Relaxed structures: Ga2Al3N4As

In Ga2Al3N4As, every Al atom was replaced by B, In or Sb. Each began in the structure of Ga2Al3N4As, and the atoms and the lattice relaxed within its symmetry.

Ga2Al3N4As (Imm2), relaxed in LDA (SIESTA):
{"group": "Imm2", "cell": {"a": 3.256, "b": 3.258, "c": 23.556}, "sites": [["Al", "2b", 0, 0.5, 0.2239], ["Al", "2b", 0, 0.5, 0.5791], ["Al", "2b", 0, 0.5, 0.809], ["As", "2a", 0, 0, 0.6514], ["Ga", "2b", 0, 0.5, 0.3978], ["Ga", "2b", 0, 0.5, 0.9901], ["N", "2a", 0, 0, 0.0371], ["N", "2a", 0, 0, 0.2662], ["N", "2a", 0, 0, 0.4439], ["N", "2a", 0, 0, 0.8514]]}

Ga2B3N4As (Imm2), relaxed in PBEsol (VASP):
{"group": "Imm2", "cell": {"a": 2.948, "b": 2.956, "c": 21.521}, "sites": [["As", "2b", 0, 0.5, 0.657], ["B", "2a", 0, 0, 0.218], ["B", "2a", 0, 0, 0.5959], ["B", "2a", 0, 0, 0.7953], ["Ga", "2a", 0, 0, 0.0013], ["Ga", "2a", 0, 0, 0.3895], ["N", "2b", 0, 0.5, 0.0581], ["N", "2b", 0, 0.5, 0.2568], ["N", "2b", 0, 0.5, 0.4453], ["N", "2b", 0, 0.5, 0.8327]]}

Ga2B3N4As (Imm2), relaxed in LDA (SIESTA):
{"group": "Imm2", "cell": {"a": 2.932, "b": 2.939, "c": 21.425}, "sites": [["As", "2b", 0, 0.5, 0.657], ["B", "2a", 0, 0, 0.2181], ["B", "2a", 0, 0, 0.5958], ["B", "2a", 0, 0, 0.7953], ["Ga", "2a", 0, 0, 0.0013], ["Ga", "2a", 0, 0, 0.3895], ["N", "2b", 0, 0.5, 0.0583], ["N", "2b", 0, 0.5, 0.2567], ["N", "2b", 0, 0.5, 0.4453], ["N", "2b", 0, 0.5, 0.8327]]}

Ga2In3N4As (Imm2), relaxed in r2SCAN (VASP):
{"group": "Imm2", "cell": {"a": 3.517, "b": 3.529, "c": 25.456}, "sites": [["As", "2a", 0, 0, 0.6454], ["Ga", "2b", 0, 0.5, 0.4066], ["Ga", "2b", 0, 0.5, 0.9836], ["In", "2b", 0, 0.5, 0.219], ["In", "2b", 0, 0.5, 0.5725], ["In", "2b", 0, 0.5, 0.8185], ["N", "2a", 0, 0, 0.0226], ["N", "2a", 0, 0, 0.2682], ["N", "2a", 0, 0, 0.4454], ["N", "2a", 0, 0, 0.8682]]}

Ga2In3N4As (Imm2), relaxed in PBEsol (VASP):
{"group": "Imm2", "cell": {"a": 3.474, "b": 3.502, "c": 25.782}, "sites": [["As", "2b", 0, 0.5, 0.6453], ["Ga", "2a", 0, 0, 0.4064], ["Ga", "2a", 0, 0, 0.9834], ["In", "2a", 0, 0, 0.2202], ["In", "2a", 0, 0, 0.5718], ["In", "2a", 0, 0, 0.8188], ["N", "2b", 0, 0.5, 0.0222], ["N", "2b", 0, 0.5, 0.2685], ["N", "2b", 0, 0.5, 0.4452], ["N", "2b", 0, 0.5, 0.8681]]}

Ga2In3N4As (Imm2), relaxed in LDA (SIESTA):
{"group": "Imm2", "cell": {"a": 3.477, "b": 3.499, "c": 25.476}, "sites": [["As", "2a", 0, 0, 0.6452], ["Ga", "2b", 0, 0.5, 0.4067], ["Ga", "2b", 0, 0.5, 0.9833], ["In", "2b", 0, 0.5, 0.2197], ["In", "2b", 0, 0.5, 0.5719], ["In", "2b", 0, 0.5, 0.819], ["N", "2a", 0, 0, 0.022], ["N", "2a", 0, 0, 0.2685], ["N", "2a", 0, 0, 0.4452], ["N", "2a", 0, 0, 0.8686]]}

Ga2Sb3N4As (Imm2), unstable to distortion according to a learned potential, relaxed in PBEsol (VASP):
{"group": "Imm2", "cell": {"a": 3.174, "b": 3.238, "c": 32.663}, "sites": [["As", "2a", 0, 0, 0.8521], ["Ga", "2b", 0, 0.5, 0.0188], ["Ga", "2b", 0, 0.5, 0.5872], ["N", "2a", 0, 0, 0.0522], ["N", "2a", 0, 0, 0.2455], ["N", "2a", 0, 0, 0.4841], ["N", "2a", 0, 0, 0.6205], ["Sb", "2b", 0, 0.5, 0.1678], ["Sb", "2b", 0, 0.5, 0.4385], ["Sb", "2b", 0, 0.5, 0.7832]]}

Ga2Sb3N4As (Imm2), unstable to distortion according to a learned potential, relaxed in LDA (SIESTA):
{"group": "Imm2", "cell": {"a": 3.175, "b": 3.222, "c": 32.557}, "sites": [["As", "2a", 0, 0, 0.852], ["Ga", "2b", 0, 0.5, 0.0197], ["Ga", "2b", 0, 0.5, 0.5878], ["N", "2a", 0, 0, 0.0529], ["N", "2a", 0, 0, 0.2425], ["N", "2a", 0, 0, 0.4852], ["N", "2a", 0, 0, 0.6207], ["Sb", "2b", 0, 0.5, 0.1693], ["Sb", "2b", 0, 0.5, 0.4386], ["Sb", "2b", 0, 0.5, 0.7813]]}

Ga2Sb3N4As (Imm2), held on the lattice of Ga2Al3N4As, relaxed in r2SCAN (VASP):
{"group": "Imm2", "cell": {"a": 3.294, "b": 3.299, "c": 23.461}, "sites": [["As", "2b", 0, 0.5, 0.6428], ["Ga", "2a", 0, 0, 0.409], ["Ga", "2a", 0, 0, 0.9799], ["N", "2b", 0, 0.5, 0.0126], ["N", "2b", 0, 0.5, 0.2807], ["N", "2b", 0, 0.5, 0.4431], ["N", "2b", 0, 0.5, 0.8713], ["Sb", "2a", 0, 0, 0.2206], ["Sb", "2a", 0, 0, 0.5667], ["Sb", "2a", 0, 0, 0.8234]]}

Ga2Sb3N4As (Imm2), held on the lattice of Ga2Al3N4As, relaxed in PBEsol (VASP):
{"group": "Imm2", "cell": {"a": 3.273, "b": 3.275, "c": 23.75}, "sites": [["As", "2b", 0, 0.5, 0.643], ["Ga", "2a", 0, 0, 0.4093], ["Ga", "2a", 0, 0, 0.9801], ["N", "2b", 0, 0.5, 0.013], ["N", "2b", 0, 0.5, 0.2785], ["N", "2b", 0, 0.5, 0.4437], ["N", "2b", 0, 0.5, 0.8722], ["Sb", "2a", 0, 0, 0.2201], ["Sb", "2a", 0, 0, 0.5668], ["Sb", "2a", 0, 0, 0.8234]]}

Ga2Sb3N4As (Imm2), held on the lattice of Ga2Al3N4As, relaxed in LDA (SIESTA):
{"group": "Imm2", "cell": {"a": 3.255, "b": 3.257, "c": 23.561}, "sites": [["As", "2b", 0, 0.5, 0.642], ["Ga", "2a", 0, 0, 0.4099], ["Ga", "2a", 0, 0, 0.9793], ["N", "2b", 0, 0.5, 0.0115], ["N", "2b", 0, 0.5, 0.2808], ["N", "2b", 0, 0.5, 0.4434], ["N", "2b", 0, 0.5, 0.8733], ["Sb", "2a", 0, 0, 0.2191], ["Sb", "2a", 0, 0, 0.5663], ["Sb", "2a", 0, 0, 0.8244]]}
